Relaxed structures: ZnSiN2

The amount of Ag in ZnSiN2 was varied, by putting it in place of one Zn atom in cells of 36 and 16 atoms. In each cell the atoms and the lattice relaxed.

Ag substituting for Zn in ZnSiN2 (P3m1), 11.1% Ag, spin-polarized, relaxed in PBEsol (GPAW):
{"group": "R3m", "cell": {"a": 9.107, "c": 15.871}, "sites": [["Ag", "3a", 0, 0, 0.7345], ["N", "3a", 0, 0, 0.1869], ["N", "3a", 0, 0, 0.5169], ["N", "3a", 0, 0, 0.8683], ["N", "9b", 0.1016, 0.5508, 0.329], ["N", "9b", 0.1067, 0.5534, 0.6721], ["N", "9b", 0.1107, 0.5554, 0.9999], ["N", "18c", 0.002, 0.3336, 0.8529], ["Si", "9b", 0.11, 0.555, 0.5665], ["Si", "9b", 0.1101, 0.555, 0.2252], ["Si", "9b", 0.111, 0.5555, 0.8948], ["Zn", "3a", 0, 0, 0.0538], ["Zn", "3a", 0, 0, 0.3847], ["Zn", "18c", 0.0053, 0.3372, 0.3876]]}

Ag substituting for Zn in ZnSiN2 (P3m1), 25% Ag, spin-polarized, relaxed in PBEsol (GPAW):
16
Lattice="-1.5123 2.6177 5.3975 1.5108 -2.6185 5.3975 6.0579 0.0068 -0.0013" pbc="T T T"
Ag 1.471 0.849 2.52
Zn 4.567 0.881 2.722
N 3.095 0.002 3.618
N 5.983 -0.037 3.694
Si 3.035 0.005 5.286
Si 6.045 -0.001 5.354
N 3.014 -1.751 5.796
N 6.063 -1.756 5.993
N 1.518 0.876 5.973
N 4.534 0.893 5.993
Zn 4.557 0.896 8.12
Zn 1.521 0.878 8.15
N 6.05 0.002 8.97
N 3.06 0.061 9.015
Si 3.033 0.007 10.683
Si 6.051 0.002 10.651
